Relaxed structures: HfZr2S6

In HfZr2S6, one Hf atom in 4 was replaced by Ti or Bi. All runs used one cell of 36 atoms, in which the atoms and the lattice relaxed.

HfZr2S6 (P-3m1), relaxed in r2SCAN+D3(BJ) (VASP):
{"group": "P-3m1", "cell": {"a": 3.653, "c": 17.542}, "sites": [["Hf", "1a", 0, 0, 0], ["S", "2d", "1/3", "2/3", 0.0808], ["S", "2d", "1/3", "2/3", 0.4158], ["S", "2d", "1/3", "2/3", 0.7493], ["Zr", "2c", 0, 0, 0.3332]]}

HfZr2S6 (P-3m1), relaxed in rev-vdW-DF2 (VASP):
{"group": "P-3m1", "cell": {"a": 3.641, "c": 17.442}, "sites": [["Hf", "1a", 0, 0, 0], ["S", "2d", "1/3", "2/3", 0.0826], ["S", "2d", "1/3", "2/3", 0.4173], ["S", "2d", "1/3", "2/3", 0.7508], ["Zr", "2c", 0, 0, 0.3332]]}

Ti substituting for Hf in HfZr2S6 (P-3m1), 1 in 4, relaxed in r2SCAN+D3(BJ) (VASP):
{"group": "P-3m1", "cell": {"a": 7.275, "c": 17.492}, "sites": [["Hf", "3e", 0, 0.5, 0], ["S", "2d", "1/3", "2/3", 0.2489], ["S", "2d", "1/3", "2/3", 0.5844], ["S", "2d", "1/3", "2/3", 0.9188], ["S", "6i", 0.1619, 0.3239, 0.0793], ["S", "6i", 0.1665, 0.333, 0.7507], ["S", "6i", 0.1668, 0.3336, 0.4157], ["Ti", "1a", 0, 0, 0], ["Zr", "2c", 0, 0, 0.3327], ["Zr", "6i", 0, 0.5, 0.6676]]}

Ti substituting for Hf in HfZr2S6 (P-3m1), 1 in 4, relaxed in rev-vdW-DF2 (VASP):
{"group": "P-3m1", "cell": {"a": 7.249, "c": 17.391}, "sites": [["Hf", "3e", 0, 0.5, 0], ["S", "2d", "1/3", "2/3", 0.2474], ["S", "2d", "1/3", "2/3", 0.5829], ["S", "2d", "1/3", "2/3", 0.917], ["S", "6i", 0.1617, 0.3234, 0.081], ["S", "6i", 0.1665, 0.3329, 0.7522], ["S", "6i", 0.1669, 0.3337, 0.4173], ["Ti", "1a", 0, 0, 0], ["Zr", "2c", 0, 0, 0.3328], ["Zr", "6i", 0, 0.5, 0.6676]]}

Bi substituting for Hf in HfZr2S6 (P-3m1), 1 in 4, spin-polarized, relaxed in r2SCAN+D3(BJ) (VASP):
{"group": "P-3m1", "cell": {"a": 7.361, "c": 17.562}, "sites": [["Bi", "1a", 0, 0, 0], ["Hf", "3e", 0, 0.5, 0], ["S", "2d", "1/3", "2/3", 0.2523], ["S", "2d", "1/3", "2/3", 0.5842], ["S", "2d", "1/3", "2/3", 0.9191], ["S", "6i", 0.1667, 0.3333, 0.4157], ["S", "6i", 0.1667, 0.3334, 0.7478], ["S", "6i", 0.1756, 0.3513, 0.0836], ["Zr", "2c", 0, 0, 0.3339], ["Zr", "6i", 0.0002, 0.5001, 0.666]]}

Bi substituting for Hf in HfZr2S6 (P-3m1), 1 in 4, spin-polarized, relaxed in rev-vdW-DF2 (VASP):
{"group": "P-3m1", "cell": {"a": 7.349, "c": 17.37}, "sites": [["Bi", "1a", 0, 0, 0], ["Hf", "3e", 0, 0.5, 0], ["S", "2d", "1/3", "2/3", 0.2505], ["S", "2d", "1/3", "2/3", 0.5825], ["S", "2d", "1/3", "2/3", 0.917], ["S", "6i", 0.1666, 0.3332, 0.4174], ["S", "6i", 0.1668, 0.3336, 0.7497], ["S", "6i", 0.1771, 0.3541, 0.0859], ["Zr", "2c", 0, 0, 0.3336], ["Zr", "6i", 0.0002, 0.5001, 0.6662]]}
